CdZn5S4Te2 (R3)

CdZn5S4Te2 was built from HgZn5S4Te2 (R3; itself made from ZnS by substitution) by replacing Hg by Cd.

The geometry is from PBEsol (VASP, 450 eV cutoff) under symmetry constraints. Single-point runs followed with the hybrid HSE06 (VASP). Values from the machine-learned potential PET-OMat-S and r2SCAN-L (VASP) follow a separate relaxation.

Computing times, on virtual CPUs of a shared Intel Xeon server
Method | k-points | One run
PBEsol (VASP) | 4×4×4 | not given
r2SCAN-L (VASP) | 4×4×4 | not given
r2SCAN (GPAW) | 4×4×4 | 12 min on 8 CPUs
HSE06 (VASP) | 2×2×2 | not given
DD-r2SCANH (VASP) | 2×2×2 | not given
PET-OMat-S | n/a | under 1 s on 1 CPU
One run is the wall time to compute the 12-atom cell from scratch, at fixed geometry with those k-points, plus any analysis of its bands, orbitals and charges, which differs between methods. One run of DD-r2SCANH (VASP) leaves out the run for its permittivity.

Spin-orbit coupling is left out of the properties listed below, though the crystal holds Te. The formation energy's elemental references include the S8 molecule. r2SCAN-L is an orbital-free form of r2SCAN, which takes the density's Laplacian in place of the kinetic energy density. r2SCAN-L typically makes a semiconductor's gap 0.8 eV too narrow.

Band gap (eV): PBEsol gives 1.02, HSE06 gives 2.15, r2SCAN-L gives 1.36
Formation energy (eV/atom): PBEsol gives −0.616, PET-OMat-S gives −0.648, r2SCAN-L gives −0.758
Volume per atom (Å³): PBEsol gives 22.86, PET-OMat-S gives 24.11, r2SCAN-L gives 23.37
Bulk modulus (GPa): PBEsol gives 64, PET-OMat-S gives 56
Harmonic-mean electron mass (m_e): PBEsol gives 0.140, r2SCAN-L gives 0.172
Harmonic-mean hole mass (m_e): PBEsol gives 0.31, r2SCAN-L gives 0.37

In PBEsol the gap is direct; the valence edge is mainly Te p and S p; the conduction edge is mainly S s and Zn s. The force field Stillinger-Weber disagrees on the bulk modulus, giving 84 GPa.

At 0 K, PBEsol finds no imaginary vibration at the zone centre.

The crystal is trigonal, R3 (No. 146, hexagonal axes), with a = 6.935 Å, c = 19.756 Å. Its sites are S 9b (0.6514, 0.0029, 0.2098), 3a (0, 0, 0.0371); Zn 9b (0.6666, 0.0249, 0.3273), 3a (0, 0, 0.8401), 3a (0, 0, 0.5096); Te 3a (0, 0, 0.7088), 3a (0, 0, 0.3762); Cd 3a (0, 0, 0.1670). Cd has 4 S at 2.57 Å.